Relaxed structures: SrFeO3

In SrFeO3, a fraction x of the Sr atoms was replaced by La. Every composition used one cell of 10 atoms with 2 of these sites, and the atoms and the lattice relaxed.

SrFeO3 (Pm-3m), spin-polarized, relaxed in MS-PBEl (VASP):
{"group": "Pm-3m", "cell": {"a": 3.857}, "sites": [["Fe", "1b", 0.5, 0.5, 0.5], ["O", "3c", 0, 0.5, 0.5], ["Sr", "1a", 0, 0, 0]]}

SrLaFe2O6 (Fm-3m), spin-polarized, unstable to distortion according to a learned potential, relaxed in PBEsol (our DFT code):
{"group": "Fm-3m", "cell": {"a": 7.59}, "sites": [["Fe", "8c", 0.25, 0.25, 0.25], ["La", "4a", 0, 0, 0], ["O", "24d", 0, 0.25, 0.25], ["Sr", "4b", 0, 0, 0.5]]}

SrLaFe2O6 (Fm-3m), spin-polarized, unstable to distortion according to a learned potential, relaxed in r2SCAN+rVV10 (our DFT code):
{"group": "Fm-3m", "cell": {"a": 7.69}, "sites": [["Fe", "8c", 0.25, 0.25, 0.25], ["La", "4a", 0, 0, 0], ["O", "24d", 0, 0.25, 0.25], ["Sr", "4b", 0, 0, 0.5]]}

SrLaFe2O6 (Fm-3m), spin-polarized, unstable to distortion according to a learned potential, relaxed in MS-PBEl (VASP):
{"group": "Fm-3m", "cell": {"a": 7.73}, "sites": [["Fe", "8c", 0.25, 0.25, 0.25], ["La", "4a", 0, 0, 0], ["O", "24d", 0, 0.25, 0.25], ["Sr", "4b", 0, 0, 0.5]]}

SrLaFe2O6 (Fm-3m), spin-polarized, unstable to distortion according to a learned potential, relaxed in HSE06 (our DFT code):
{"group": "Fm-3m", "cell": {"a": 7.748}, "sites": [["Fe", "8c", 0.25, 0.25, 0.25], ["La", "4a", 0, 0, 0], ["O", "24d", 0, 0.25, 0.25], ["Sr", "4b", 0, 0, 0.5]]}

LaFeO3 (Pm-3m), spin-polarized, relaxed in r2SCAN+rVV10 (our DFT code):
{"group": "Pm-3m", "cell": {"a": 3.876}, "sites": [["Fe", "1b", 0.5, 0.5, 0.5], ["La", "1a", 0, 0, 0], ["O", "3c", 0, 0.5, 0.5]]}

LaFeO3 (Pm-3m), spin-polarized, relaxed in MS-PBEl (VASP):
{"group": "Pm-3m", "cell": {"a": 3.883}, "sites": [["Fe", "1b", 0.5, 0.5, 0.5], ["La", "1a", 0, 0, 0], ["O", "3c", 0, 0.5, 0.5]]}
